Relaxed structures: TiSeS

The amount of Bi in TiSeS was varied, by putting it in place of one Se atom in cells of 24 and 12 atoms. In each cell the atoms and the lattice relaxed.

Bi substituting for Se in TiSeS (P-3m1), 12.5% Bi, relaxed in PBE+D3(BJ) (VASP):
{"group": "P3m1", "cell": {"a": 6.799, "c": 11.627}, "sites": [["Bi", "1a", 0, 0, 0.8268], ["S", "1a", 0, 0, 0.3752], ["S", "1b", "1/3", "2/3", 0.6188], ["S", "3d", 0.3305, 0.1652, 0.6196], ["S", "3d", 0.5013, 0.0025, 0.3754], ["Se", "1b", "1/3", "2/3", 0.1482], ["Se", "3d", 0.3321, 0.166, 0.1413], ["Se", "3d", 0.5002, 0.0005, 0.866], ["Ti", "1c", "2/3", "1/3", 0.0046], ["Ti", "1c", "2/3", "1/3", 0.5002], ["Ti", "3d", 0.1675, 0.3351, 0.4955], ["Ti", "3d", 0.1715, 0.3431, 0.0108]]}

Bi substituting for Se in TiSeS (P-3m1), 25% Bi, relaxed in PBE+D3(BJ) (VASP):
12
Lattice="1.6998 2.9441 0 1.6998 -2.9441 0 0 0 -23.7434" pbc="T T T"
Ti 0 0 -23.682
Se 1.7 0.981 -22.088
S 1.7 -0.981 -19.363
Ti 0 0 -17.952
S 1.7 0.981 -16.532
Se 1.7 -0.981 -13.827
Ti 0 0 -12.318
Bi 1.7 0.981 -10.02
S 1.7 -0.981 -7.096
Ti 0 0 -5.667
S 1.7 0.981 -4.257
Se 1.7 -0.981 -1.531
